Computed properties of CsRb2KS2 (P-4m2)

CsRb2KS2 was modelled from Rb3KS2 (P-4m2) by replacing 33.3% of the Rb by Cs in an ordered pattern.

We optimised the atoms and lattice with plane-wave r2SCAN in our DFT code, keeping the symmetry. We then ran the hybrid HSE06 (VASP) on the result. For comparison we relaxed it with PBEsol (VASP) and the machine-learned potential SevenNet-l3i5+D3(BJ).

Computing times, on virtual CPUs of a shared AMD EPYC server
Method | k-points | One run
r2SCAN (our DFT code) | 5×5×3 | 21 s on 1 CPU
PBEsol (VASP) | 5×5×3 | not given
rSCAN (Quantum ESPRESSO) | 5×5×3 | not given
SCAN+rVV10 (VASP) | 5×5×3 | not given
DD-PBE0 (VASP) | 3×3×2 | not given
HSE06 (VASP) | 3×3×2 | not given
SevenNet-l3i5+D3(BJ) | n/a | under 1 s on 1 CPU
One run is the wall time to compute the 6-atom cell from scratch, at fixed geometry with those k-points, plus any analysis of its bands, orbitals and charges, which differs between methods. One run of DD-PBE0 (VASP) leaves out the run for its permittivity.

The formation energy's elemental references include the S8 molecule.

The crystal is tetragonal (P-4m2). Its primitive cell in fractional coordinates:
a, b, c = 5.51, 5.51, 7.79 Å; α, β, γ = 90°, 90°, 90°
S 0 0.5 0.2637
S 0.5 0 0.7363
K 0 0 0.5
Cs 0 0 0
Rb 0.5 0.5 0
Rb 0.5 0.5 0.5

Property | Method and value
Band gap (eV) | r2SCAN gives 2.35, HSE06 gives 2.91, PBEsol gives 1.99
Formation energy (eV/atom) | r2SCAN gives −1.231, PBEsol gives −1.040, SevenNet-l3i5+D3(BJ) gives −1.137
Volume per atom (Å³) | r2SCAN gives 39.42, PBEsol gives 37.97, SevenNet-l3i5+D3(BJ) gives 38.77
Mean static permittivity | r2SCAN gives 6.2, PBEsol gives 6.6
Bulk modulus (GPa) | PBEsol gives 18, SevenNet-l3i5+D3(BJ) gives 17
Harmonic-mean electron mass (m_e) | r2SCAN gives 0.365, PBEsol gives 0.342
Harmonic-mean hole mass (m_e) | r2SCAN gives 2.49, PBEsol gives 2.20

In r2SCAN the gap is indirect; the valence edge is mainly S p; the conduction edge is mainly Rb s and Cs s. The hybrid DD-PBE0 in the program VASP disagrees on the band gap, giving 4.11 eV. BLYP in our DFT code disagrees on the volume per atom, giving 42.75 Å³. The cohesive energies that follow leave out zero-point motion and spin-orbit coupling. Auxiliary-field quantum Monte Carlo (AFQMC, in our DFT code with VASP) gives a cohesive energy of 2.74 ± 0.10 eV/atom at the r2SCAN geometry, while PBEsol gives 2.73, r2SCAN gives 2.71, Hartree-Fock gives 1.70 and the RPA on Hartree-Fock's orbitals gives 2.56.

At 0 K, r2SCAN finds no imaginary vibration at the zone centre.